Crystal record: C5H9F4Hg2NO2 (P1)

C5H9F4Hg2NO2 was modelled from C5H9Cl4Hg2NO2 (P1) by replacing Cl by F.

Method
VASP relaxed the cell in HSE06+D3, with PBE PAW potentials (H, C, N, O, F, Hg), a 520 eV cutoff, Gaussian smearing of 0.02 eV, 25% exact exchange screened at 0.2 1/Å, and energies, forces and stresses corrected to twice the k-points along each axis by r2SCAN's change. A copy was also relaxed with r2SCAN+D3(BJ) (our DFT code).

Computing times, on virtual CPUs of a shared AMD EPYC server
Method | k-points | One run
HSE06+D3 (VASP) | 3×2×2 | not given
r2SCAN+D3(BJ) (our DFT code) | 3×2×2 | 2 min on 2 CPUs
r2SCAN+rVV10 (VASP) | 3×2×2 | not given
Hartree-Fock (our DFT code) | 2×1×1 | 2.3 min on 1 CPU
One run is the wall time to compute the 46-atom cell from scratch, at fixed geometry with those k-points, plus any analysis of its bands, orbitals and charges, which differs between methods. Semilocal runs correct the energies, forces and stresses of HSE06+D3 (VASP) for a coarse k-mesh, and a single run's time leaves them out.

An atom moved by 1.0 Å as the cell relaxed, so its bonds may not be those that it was built with. Spin-orbit coupling is left out of the properties listed below, though the crystal holds Hg. The formation energy's elemental references include diamond-cubic C. HSE06+D3 (VASP): In tests on layered crystals, this functional mostly had a layer's own lattice within 1%, but put the layers 2 to 3% too far apart. The HSE06+D3 k-mesh is coarse, which can put its gap about 0.05 eV off.

Structure
The crystal is triclinic (P1). Its primitive cell in POSCAR format:
C5H9F4Hg2NO2
1.0
6.3676 0.1696 0.0345
-0.8374 8.4042 0.3444
-2.7568 -3.1275 8.9202
H C N O F Hg
18 10 2 4 8 4
Direct
0.1324 0.3896 0.6422
0.6306 0.3494 0.5116
0.8337 0.4443 0.4551
0.6368 0.1346 0.2944
0.9308 0.1679 0.3532
0.8425 0.9407 0.4547
0.6337 0.0435 0.5112
0.1984 0.634 0.0437
0.3029 0.4318 0.3517
0.1106 0.5532 0.4119
0.5303 0.7061 0.4883
0.3126 0.8061 0.4086
0.616 0.6168 0.2648
0.5113 0.7951 0.2334
0.9186 0.1475 0.7226
0.1153 0.1247 0.6424
0.9981 0.6129 0.1843
0.0096 0.4098 0.1389
0.9122 0.4313 0.772
0.9666 0.3392 0.6367
0.7913 0.3397 0.4929
0.7847 0.1708 0.3901
0.7914 0.0602 0.4897
0.3452 0.4157 0.0425
0.2722 0.5681 0.1226
0.2261 0.5426 0.3489
0.3934 0.6965 0.3895
0.4693 0.6775 0.2529
0.9604 0.1603 0.6321
0.1038 0.5259 0.1915
0.925 0.587 0.7977
0.8516 0.3508 0.848
0.4443 0.4349 0.9513
0.3172 0.2812 0.0705
0.3636 0.8859 0.9362
0.9257 0.7266 0.5086
0.4 0.6035 0.6969
0.8661 0.7659 0.1172
0.8362 0.234 0.1092
0.35 0.0505 0.698
0.8981 0.964 0.8797
0.2756 0.0705 0.3117
0.1299 0.7897 0.7212
0.6349 0.6701 0.9063
0.5717 0.1621 0.9109
0.0974 0.025 0.0988

Properties
Band gap (eV): HSE06+D3 gives 4.03, r2SCAN+D3(BJ) gives 2.79
Formation energy (eV/atom): r2SCAN+D3(BJ) gives −0.713
Volume per atom (Å³): HSE06+D3 gives 10.57, r2SCAN+D3(BJ) gives 10.26
Harmonic-mean electron mass (m_e): HSE06+D3 gives 1.331, r2SCAN+D3(BJ) gives 1.389

In HSE06+D3 the gap is nearly direct; the conduction edge is mainly Hg s and F p. Hartree-Fock typically makes a semiconductor's gap 5.9 eV too wide. Hartree-Fock in our DFT code disagrees on the band gap, giving 12.70 eV.

Stability
At 0 K, rVV10 in our DFT code finds a vibration that is very soft or unstable.